ZrNi4Ga (F-43m)

The starting structure is a calculated one from the Alexandria database (agm002226527).

The DFT code relaxed the cell in r2SCAN, with the DFT code's soft PAW datasets, plane waves to 500 eV, Gaussian smearing of 0.1 eV. A copy was also relaxed with PBEsol.

Computing times, on virtual CPUs of a shared Intel Xeon server
Method | k-points | One run
r2SCAN | 10×10×10 | 83 s on 1 CPU
PBEsol | 10×10×10 | 54 s on 1 CPU
r2SCAN (second run) | 10×10×10 | 3.9 min on 1 CPU
HSE06 | 8×8×8 | 90 s on 6 CPUs
PBEsol+DMFT (w2dynamics) | 16×16×16 | not given
One run is the wall time to compute the 6-atom cell from scratch, at fixed geometry with those k-points, plus any analysis of its bands, orbitals and charges, which differs between methods. DMFT's k-points and times are for primitive cells, which can have fewer atoms, and one run covers its bands and all the iterations of its loop.

The properties listed below are for a state with no moment on Ni. The plasma energy is the unscreened one, from the bands' slopes on the Fermi surface, which was sampled on a fine grid of its own, and not on the k-mesh. It is not the plasmon's energy, which is shifted by transitions between bands. Among metals that have been measured, Drude fits to optical data mostly come within 10% of such values for simple and noble metals. They are up to about 40% lower for transition metals and their compounds, and lower still for strongly correlated ones. The product ρλ of resistivity and mean free path follows from the Fermi surface alone, which was sampled on a fine grid of its own, and not on the k-mesh. It assumes one mean free path λ for all electrons, and gives neither ρ nor λ by itself. The smaller it is, the less resistivity a thin film's or wire's surfaces add. As a guide to real films it is rough: among metals that have been measured, fits to resistivity against thickness match it for some, and are larger for most, at times tenfold.

data_ZrNi4Ga
_symmetry_space_group_name_H-M 'F-43m'
_symmetry_Int_Tables_number 216
_cell_length_a 6.731
_cell_length_b 6.731
_cell_length_c 6.731
_cell_angle_alpha 90
_cell_angle_beta 90
_cell_angle_gamma 90
loop_
_atom_site_label
_atom_site_fract_x
_atom_site_fract_y
_atom_site_fract_z
Ni1 0.1244 0.1244 0.6244
Ga1 0.25 0.25 0.25
Zr1 0 0 0

Method | Formation energy (eV/atom) | Volume per atom (Å³) | Drude plasma energy (mean over directions), in eV | Resistivity times mean free path, ρλ (mean over directions), in 10⁻¹⁶ Ω m²
r2SCAN | −0.414 | 12.71 | 3.25 | 12.9
PBEsol | −0.460 | 12.56 | 3.17 | 12.4

It has no band gap in r2SCAN, and the states at the Fermi level are mainly Ni d. It has none in HSE06 either. Dynamical mean-field theory (PBEsol+DMFT in w2dynamics; U = 8.5 eV and J = 0.93 eV on Ni d) describes the paramagnet at 600 K. Such results depend on U and J. The paramagnet is a Fermi liquid. It has a mass enhancement of 1.4 and no large unscreened d moment.

At 0 K, PBEsol finds it unstable, with imaginary vibration at the zone centre (down to 25i cm⁻¹).